Relaxed structures: TiMnO4

Films of TiMnO4 with (001) faces were cut to different thicknesses. Each has the bulk's composition, and bare surfaces. Indices refer to the conventional cell of the ordered crystal (P2/c). The in-plane lattice was held at the bulk's, and all atoms relaxed.

TiMnO4 (P2/c), spin-polarized, not the ground state, relaxed in PBEsol:
{"group": "P2/c", "cell": {"a": 4.392, "b": 5.381, "c": 4.853, "beta": 91.44}, "sites": [["Mn", "2e", 0, 0.1433, 0.75], ["O", "4g", 0.2249, 0.1145, 0.4267], ["O", "4g", 0.2643, 0.3776, 0.9126], ["Ti", "2f", 0.5, 0.3429, 0.25]]}

TiMnO4 (P2/c), spin-polarized, not the ground state, relaxed in r2SCAN+rVV10:
{"group": "P2/c", "cell": {"a": 4.397, "b": 5.383, "c": 4.858, "beta": 91.45}, "sites": [["Mn", "2e", 0, 0.1441, 0.75], ["O", "4g", 0.2258, 0.1132, 0.4265], ["O", "4g", 0.2641, 0.379, 0.9135], ["Ti", "2f", 0.5, 0.342, 0.25]]}

The (001) surface of TiMnO4 (P2/c), 4.9 Å film, spin-polarized, not the ground state, relaxed in HSE06:
12
Lattice="4.406 0 0 0 5.3679 0 0 0 17.1396" pbc="T T F"
O 3.387 2.226 6.619
O 3.021 5.01 6.604
Mn 4.095 0.82 7.436
Ti 2.415 3.528 7.423
O 1.138 1.964 8.028
O 0.748 4.671 8.062
O 3.412 0.697 9.077
O 3.022 3.404 9.112
Ti 1.745 1.839 9.717
Mn 0.065 4.548 9.704
O 1.139 0.357 10.536
O 0.773 3.142 10.52

The (001) surface of TiMnO4 (P2/c), 4.9 Å film, spin-polarized, not the ground state, relaxed in PBEsol:
12
Lattice="4.3924 0 0 0 5.3813 0 0 0 17.1396" pbc="T T F"
O 3.376 2.227 6.622
O 3.02 5.026 6.591
Mn 4.072 0.825 7.434
Ti 2.395 3.547 7.434
O 1.13 1.973 8.016
O 0.757 4.688 8.057
O 3.391 0.693 9.082
O 3.017 3.409 9.123
Ti 1.753 1.835 9.706
Mn 0.076 4.556 9.705
O 1.128 0.355 10.548
O 0.772 3.154 10.518

The (001) surface of TiMnO4 (P2/c), 4.9 Å film, spin-polarized, not the ground state, relaxed in r2SCAN:
12
Lattice="4.4112 0 0 0 5.3932 0 0 0 17.1396" pbc="T T F"
O 3.397 2.241 6.617
O 3.023 5.041 6.593
Mn 4.1 0.827 7.434
Ti 2.409 3.553 7.421
O 1.141 1.968 8.021
O 0.754 4.691 8.057
O 3.412 0.702 9.082
O 3.024 3.425 9.118
Ti 1.756 1.84 9.719
Mn 0.066 4.566 9.706
O 1.142 0.352 10.547
O 0.768 3.152 10.523

The (001) surface of TiMnO4 (P2/c), 4.9 Å film, spin-polarized, not the ground state, relaxed in r2SCAN+rVV10:
12
Lattice="4.3972 0 0 0 5.3831 0 0 0 17.1396" pbc="T T F"
O 3.394 2.245 6.616
O 3.004 5.041 6.593
Mn 4.089 0.828 7.433
Ti 2.399 3.549 7.421
O 1.142 1.963 8.018
O 0.747 4.678 8.055
O 3.405 0.705 9.084
O 3.01 3.42 9.122
Ti 1.753 1.834 9.718
Mn 0.063 4.555 9.707
O 1.149 0.342 10.546
O 0.758 3.138 10.524

The (001) surface of TiMnO4 (P2/c), 7.3 Å film, spin-polarized, not the ground state, relaxed in HSE06:
18
Lattice="4.406 0 0 0 5.3679 0 0 0 19.5652" pbc="T T F"
O 3.366 2.153 6.607
O 3.112 4.909 6.592
Ti 2.361 3.454 7.349
Mn 4.165 0.756 7.439
O 1.132 1.955 8.108
O 0.781 4.694 8.149
O 3.279 0.584 8.982
O 3.112 3.313 9.019
Ti 2.05 1.858 9.783
Mn 4.252 4.571 9.783
O 0.987 3.313 10.547
O 0.82 0.584 10.583
O 3.319 4.694 11.416
O 2.967 1.955 11.458
Mn 4.34 0.756 12.126
Ti 1.738 3.454 12.216
O 0.733 2.153 12.958
O 0.987 4.909 12.973

The (001) surface of TiMnO4 (P2/c), 7.3 Å film, spin-polarized, not the ground state, relaxed in PBEsol:
18
Lattice="4.3924 0 0 0 5.3813 0 0 0 19.5652" pbc="T T F"
O 3.331 2.136 6.62
O 3.118 4.904 6.594
Mn 4.137 0.775 7.431
Ti 2.305 3.486 7.372
O 1.106 1.956 8.105
O 0.797 4.701 8.154
O 3.261 0.588 8.979
O 3.106 3.329 9.015
Ti 2.043 1.854 9.783
Mn 4.239 4.589 9.783
O 0.825 0.588 10.587
O 0.98 3.329 10.55
O 3.289 4.701 11.411
O 2.981 1.956 11.46
Mn 4.342 0.775 12.134
Ti 1.781 3.486 12.193
O 0.755 2.136 12.946
O 0.968 4.904 12.971

The (001) surface of TiMnO4 (P2/c), 7.3 Å film, spin-polarized, not the ground state, relaxed in r2SCAN:
18
Lattice="4.4112 0 0 0 5.3932 0 0 0 19.5652" pbc="T T F"
O 3.359 2.156 6.604
O 3.12 4.926 6.579
Mn 4.164 0.769 7.429
Ti 2.339 3.487 7.351
O 1.119 1.96 8.102
O 0.793 4.711 8.145
O 3.276 0.586 8.978
O 3.118 3.33 9.015
Ti 2.052 1.859 9.783
Mn 4.258 4.592 9.783
O 0.828 0.586 10.587
O 0.985 3.33 10.551
O 3.31 4.711 11.42
O 2.984 1.96 11.463
Mn 4.352 0.769 12.136
Ti 1.765 3.487 12.214
O 0.745 2.156 12.961
O 0.984 4.926 12.986

The (001) surface of TiMnO4 (P2/c), 7.3 Å film, spin-polarized, not the ground state, relaxed in r2SCAN+rVV10:
18
Lattice="4.3972 0 0 0 5.3831 0 0 0 19.5652" pbc="T T F"
O 3.347 2.152 6.606
O 3.107 4.919 6.579
Mn 4.15 0.77 7.429
Ti 2.324 3.485 7.355
O 1.112 1.958 8.104
O 0.795 4.7 8.147
O 3.263 0.582 8.978
O 3.111 3.321 9.015
Ti 2.045 1.853 9.783
Mn 4.244 4.581 9.783
O 0.828 0.582 10.587
O 0.98 3.321 10.55
O 3.296 4.7 11.418
O 2.979 1.958 11.461
Mn 4.338 0.77 12.136
Ti 1.767 3.485 12.21
O 0.744 2.152 12.96
O 0.983 4.919 12.987

The (001) surface of TiMnO4 (P2/c), 9.7 Å film, spin-polarized, not the ground state, relaxed in HSE06:
24
Lattice="4.406 0 0 0 5.3679 0 0 0 21.9908" pbc="T T F"
O 3.346 2.173 6.589
O 3.114 4.941 6.571
Mn 4.126 0.789 7.425
Ti 2.385 3.493 7.369
O 1.114 2.008 8.09
O 0.792 4.741 8.153
O 3.275 0.622 8.98
O 3.128 3.341 9.005
Ti 1.884 1.874 9.759
Mn 4.3 4.604 9.755
O 0.81 0.606 10.632
O 1.007 3.336 10.564
O 3.03 2.032 11.427
O 3.228 4.762 11.358
Mn 4.144 0.764 12.236
Ti 2.154 3.494 12.231
O 0.91 2.027 12.986
O 0.763 4.746 13.011
O 3.246 0.627 13.838
O 2.923 3.36 13.9
Ti 1.653 1.875 14.622
Mn 4.318 4.579 14.565
O 0.923 0.427 15.42
O 0.692 3.195 15.402

The (001) surface of TiMnO4 (P2/c), 9.7 Å film, spin-polarized, not the ground state, relaxed in PBEsol:
24
Lattice="4.3924 0 0 0 5.3813 0 0 0 21.9908" pbc="T T F"
O 3.323 2.159 6.599
O 3.129 4.937 6.577
Mn 4.107 0.803 7.426
Ti 2.342 3.514 7.385
O 1.094 2.012 8.086
O 0.813 4.752 8.16
O 3.258 0.627 8.981
O 3.124 3.354 9.007
Ti 1.893 1.866 9.765
Mn 4.292 4.615 9.756
O 0.809 0.615 10.645
O 0.997 3.351 10.566
O 3.216 4.766 11.346
O 3.028 2.03 11.425
Mn 4.126 0.766 12.234
Ti 2.132 3.515 12.226
O 0.901 2.028 12.984
O 0.767 4.755 13.01
O 3.212 0.629 13.831
O 2.932 3.369 13.905
Ti 1.683 1.868 14.606
Mn 4.311 4.578 14.565
O 0.897 0.444 15.414
O 0.703 3.222 15.392

The (001) surface of TiMnO4 (P2/c), 9.7 Å film, spin-polarized, not the ground state, relaxed in r2SCAN:
24
Lattice="4.4112 0 0 0 5.3932 0 0 0 21.9908" pbc="T T F"
O 3.345 2.179 6.581
O 3.124 4.961 6.558
Mn 4.129 0.801 7.416
Ti 2.367 3.521 7.364
O 1.104 2.015 8.081
O 0.806 4.761 8.146
O 3.273 0.628 8.975
O 3.133 3.36 9
Ti 1.895 1.874 9.759
Mn 4.307 4.624 9.751
O 0.816 0.61 10.637
O 1.001 3.352 10.564
O 3.041 2.041 11.427
O 3.227 4.783 11.354
Mn 4.147 0.77 12.24
Ti 2.148 3.52 12.232
O 0.909 2.033 12.991
O 0.769 4.765 13.016
O 3.236 0.632 13.845
O 2.938 3.379 13.909
Ti 1.675 1.872 14.627
Mn 4.325 4.592 14.575
O 0.918 0.432 15.432
O 0.698 3.214 15.41

The (001) surface of TiMnO4 (P2/c), 9.7 Å film, spin-polarized, not the ground state, relaxed in r2SCAN+rVV10:
24
Lattice="4.3972 0 0 0 5.3831 0 0 0 21.9908" pbc="T T F"
O 3.334 2.178 6.586
O 3.114 4.955 6.561
Mn 4.117 0.803 7.419
Ti 2.353 3.52 7.37
O 1.098 2.013 8.085
O 0.808 4.751 8.15
O 3.261 0.626 8.978
O 3.124 3.352 9.005
Ti 1.894 1.868 9.762
Mn 4.292 4.613 9.754
O 0.817 0.607 10.641
O 0.994 3.344 10.568
O 3.213 4.776 11.35
O 3.036 2.039 11.423
Mn 4.135 0.77 12.236
Ti 2.136 3.515 12.229
O 0.905 2.031 12.986
O 0.768 4.757 13.012
O 3.222 0.632 13.841
O 2.932 3.37 13.906
Ti 1.677 1.864 14.621
Mn 4.309 4.58 14.572
O 0.916 0.428 15.43
O 0.696 3.205 15.405
